Crystal record: La2AgC (R-3m)

La2AgC was built from Y2AgC (R-3m) by replacing Y by La.

We optimised the atoms and lattice with plane-wave r2SCAN in our DFT code, keeping the symmetry. For comparison we relaxed it with the hybrid HSE06 (our DFT code).

Computing times, on virtual CPUs of a shared AMD EPYC server
Method | k-points | One run
r2SCAN (our DFT code) | 12×12×12 | 66 s on 1 CPU
r2SCAN+SOC (our DFT code) | 12×12×12 | 81 s on 2 CPUs
mBEEF (VASP) | 12×12×12 | not given
HSE06 (our DFT code) | 10×10×10 | 52 s on 8 CPUs
HISS (our DFT code) | 10×10×10 | 58 s on 8 CPUs
One run is the wall time to compute the 4-atom cell from scratch, at fixed geometry with those k-points, plus any analysis of its bands, orbitals and charges, which differs between methods.

The formation energy's elemental references include diamond-cubic C. The plasma energy is the unscreened one, from the bands' slopes on the Fermi surface, which was sampled on a fine grid of its own, and not on the k-mesh. It is not the plasmon's energy, which is shifted by transitions between bands. Among metals that have been measured, Drude fits to optical data mostly come within 10% of such values for simple and noble metals. They are up to about 40% lower for transition metals and their compounds, and lower still for strongly correlated ones. The mean over directions is a root mean square, and can be far from the value in any one direction: here the values in the basal plane and along c differ by a factor of up to 2.1. The product ρλ of resistivity and mean free path follows from the Fermi surface alone, which was sampled on a fine grid of its own, and not on the k-mesh. It assumes one mean free path λ for all electrons, and gives neither ρ nor λ by itself. The smaller it is, the less resistivity a thin film's or wire's surfaces add. As a guide to real films it is rough: among metals that have been measured, fits to resistivity against thickness match it for some, and are larger for most, at times tenfold. The mean over directions is a harmonic one, and can be far from the value in any one direction: here the values in the basal plane and along c differ by a factor of up to 4.4. HSE06 tends to make a metal's bands too wide and its moments too large, so a GGA is often nearer to measurement.

data_La2AgC
_symmetry_space_group_name_H-M 'R-3m'
_symmetry_Int_Tables_number 166
_cell_length_a 3.812
_cell_length_b 3.812
_cell_length_c 23.713
_cell_angle_alpha 90
_cell_angle_beta 90
_cell_angle_gamma 120
loop_
_atom_site_label
_atom_site_fract_x
_atom_site_fract_y
_atom_site_fract_z
C1 0 0 0.5
La1 0 0 0.2284
Ag1 0 0 0

At 0 K, PBEsol in our DFT code finds an imaginary vibration in a supercell of 256 atoms, which may only come from too few k-points.

Formation energy (eV/atom): r2SCAN gives −0.190, HSE06 gives −0.129
Volume per atom (Å³): r2SCAN gives 24.86, HSE06 gives 25.21
Drude plasma energy (mean over directions), in eV: r2SCAN gives 3.02
Resistivity times mean free path, ρλ (mean over directions), in 10⁻¹⁶ Ω m²: r2SCAN gives 19.7

It has no band gap in r2SCAN, and the states at the Fermi level are mainly La d. It has none in HSE06 or HISS either.